Relaxed structures: ScInAlN3

In ScInAlN3, one In atom in 6 (site 1 of 2) was replaced by Zn, Hg or Pb. All runs used one cell of 36 atoms, in which the atoms and the lattice relaxed.

ScInAlN3 (P3m1), relaxed in r2SCAN (VASP):
{"group": "P3m1", "cell": {"a": 3.394, "c": 16.201}, "sites": [["Al", "1a", 0, 0, 0.1623], ["Al", "1c", "2/3", "1/3", 0.0168], ["In", "1a", 0, 0, 0.8497], ["In", "1c", "2/3", "1/3", 0.6671], ["N", "1a", 0, 0, 0.2771], ["N", "1a", 0, 0, 0.6182], ["N", "1a", 0, 0, 0.9864], ["N", "1c", "2/3", "1/3", 0.1327], ["N", "1c", "2/3", "1/3", 0.4456], ["N", "1c", "2/3", "1/3", 0.8014], ["Sc", "1a", 0, 0, 0.4875], ["Sc", "1c", "2/3", "1/3", 0.3153]]}

Zn substituting for In (site 1 of 2) in ScInAlN3 (P3m1), 1 in 6, relaxed in r2SCAN (VASP):
{"group": "P31m", "cell": {"a": 5.826, "c": 16.231}, "sites": [["Al", "1a", 0, 0, 0.0163], ["Al", "2b", "1/3", "2/3", 0.0152], ["Al", "3c", 0, 0.6654, 0.1619], ["In", "2b", "1/3", "2/3", 0.6681], ["In", "3c", 0, 0.6725, 0.8481], ["N", "1a", 0, 0, 0.1321], ["N", "1a", 0, 0, 0.4441], ["N", "1a", 0, 0, 0.7937], ["N", "2b", "1/3", "2/3", 0.131], ["N", "2b", "1/3", "2/3", 0.4482], ["N", "2b", "1/3", "2/3", 0.8009], ["N", "3c", 0, 0.6646, 0.2766], ["N", "3c", 0, 0.6675, 0.9845], ["N", "3c", 0, 0.6824, 0.6216], ["Sc", "1a", 0, 0, 0.3146], ["Sc", "2b", "1/3", "2/3", 0.3175], ["Sc", "3c", 0, 0.6702, 0.4904], ["Zn", "1a", 0, 0, 0.668]]}

Zn substituting for In (site 1 of 2) in ScInAlN3 (P3m1), 1 in 6, relaxed in PBEsol (VASP):
{"group": "P31m", "cell": {"a": 5.815, "c": 16.143}, "sites": [["Al", "1a", 0, 0, 0.0159], ["Al", "2b", "1/3", "2/3", 0.0148], ["Al", "3c", 0, 0.6653, 0.1625], ["In", "2b", "1/3", "2/3", 0.6669], ["In", "3c", 0, 0.6724, 0.8476], ["N", "1a", 0, 0, 0.1329], ["N", "1a", 0, 0, 0.4442], ["N", "1a", 0, 0, 0.793], ["N", "2b", "1/3", "2/3", 0.1317], ["N", "2b", "1/3", "2/3", 0.4485], ["N", "2b", "1/3", "2/3", 0.8002], ["N", "3c", 0, 0.6645, 0.2782], ["N", "3c", 0, 0.6674, 0.9844], ["N", "3c", 0, 0.6834, 0.6209], ["Sc", "1a", 0, 0, 0.3152], ["Sc", "2b", "1/3", "2/3", 0.3182], ["Sc", "3c", 0, 0.6703, 0.4898], ["Zn", "1a", 0, 0, 0.6676]]}

Hg substituting for In (site 1 of 2) in ScInAlN3 (P3m1), 1 in 6, relaxed in r2SCAN (VASP):
{"group": "P31m", "cell": {"a": 5.863, "c": 16.374}, "sites": [["Al", "1a", 0, 0, 0.0171], ["Al", "2b", "1/3", "2/3", 0.0181], ["Al", "3c", 0, 0.667, 0.1623], ["Hg", "1a", 0, 0, 0.6674], ["In", "2b", "1/3", "2/3", 0.671], ["In", "3c", 0, 0.666, 0.8522], ["N", "1a", 0, 0, 0.132], ["N", "1a", 0, 0, 0.4436], ["N", "1a", 0, 0, 0.8076], ["N", "2b", "1/3", "2/3", 0.1327], ["N", "2b", "1/3", "2/3", 0.4429], ["N", "2b", "1/3", "2/3", 0.8025], ["N", "3c", 0, 0.6475, 0.6152], ["N", "3c", 0, 0.6651, 0.9874], ["N", "3c", 0, 0.6672, 0.2758], ["Sc", "1a", 0, 0, 0.3148], ["Sc", "2b", "1/3", "2/3", 0.314], ["Sc", "3c", 0, 0.6659, 0.4855]]}

Hg substituting for In (site 1 of 2) in ScInAlN3 (P3m1), 1 in 6, relaxed in PBEsol (VASP):
{"group": "P31m", "cell": {"a": 5.851, "c": 16.276}, "sites": [["Al", "1a", 0, 0, 0.0169], ["Al", "2b", "1/3", "2/3", 0.0177], ["Al", "3c", 0, 0.667, 0.1629], ["Hg", "1a", 0, 0, 0.6646], ["In", "2b", "1/3", "2/3", 0.6705], ["In", "3c", 0, 0.6672, 0.8517], ["N", "1a", 0, 0, 0.1329], ["N", "1a", 0, 0, 0.4438], ["N", "1a", 0, 0, 0.8053], ["N", "2b", "1/3", "2/3", 0.1335], ["N", "2b", "1/3", "2/3", 0.4432], ["N", "2b", "1/3", "2/3", 0.8024], ["N", "3c", 0, 0.6477, 0.6147], ["N", "3c", 0, 0.6654, 0.9874], ["N", "3c", 0, 0.667, 0.2775], ["Sc", "1a", 0, 0, 0.3152], ["Sc", "2b", "1/3", "2/3", 0.3146], ["Sc", "3c", 0, 0.666, 0.4849]]}

Pb substituting for In (site 1 of 2) in ScInAlN3 (P3m1), 1 in 6, spin-polarized, relaxed in r2SCAN (VASP):
{"group": "P31m", "cell": {"a": 5.892, "c": 16.325}, "sites": [["Al", "1a", 0, 0, 0.0168], ["Al", "2b", "1/3", "2/3", 0.0195], ["Al", "3c", 0, 0.668, 0.1624], ["In", "2b", "1/3", "2/3", 0.6675], ["In", "3c", 0, 0.6601, 0.8531], ["N", "1a", 0, 0, 0.1322], ["N", "1a", 0, 0, 0.4445], ["N", "1a", 0, 0, 0.8154], ["N", "2b", "1/3", "2/3", 0.1345], ["N", "2b", "1/3", "2/3", 0.4417], ["N", "2b", "1/3", "2/3", 0.8011], ["N", "3c", 0, 0.6548, 0.6136], ["N", "3c", 0, 0.6628, 0.9891], ["N", "3c", 0, 0.6685, 0.2764], ["Pb", "1a", 0, 0, 0.6694], ["Sc", "1a", 0, 0, 0.3147], ["Sc", "2b", "1/3", "2/3", 0.3123], ["Sc", "3c", 0, 0.6645, 0.4833]]}

Pb substituting for In (site 1 of 2) in ScInAlN3 (P3m1), 1 in 6, spin-polarized, relaxed in PBEsol (VASP) (doubtful):
{"group": "P31m", "cell": {"a": 5.888, "c": 16.172}, "sites": [["Al", "1a", 0, 0, 0.0172], ["Al", "2b", "1/3", "2/3", 0.0192], ["Al", "3c", 0, 0.6679, 0.1629], ["In", "2b", "1/3", "2/3", 0.6672], ["In", "3c", 0, 0.6622, 0.8523], ["N", "1a", 0, 0, 0.134], ["N", "1a", 0, 0, 0.4451], ["N", "1a", 0, 0, 0.8091], ["N", "2b", "1/3", "2/3", 0.1358], ["N", "2b", "1/3", "2/3", 0.4421], ["N", "2b", "1/3", "2/3", 0.8014], ["N", "3c", 0, 0.6577, 0.6134], ["N", "3c", 0, 0.6643, 0.9895], ["N", "3c", 0, 0.6684, 0.2786], ["Pb", "1a", 0, 0, 0.6672], ["Sc", "1a", 0, 0, 0.3149], ["Sc", "2b", "1/3", "2/3", 0.3124], ["Sc", "3c", 0, 0.6644, 0.4819]]}
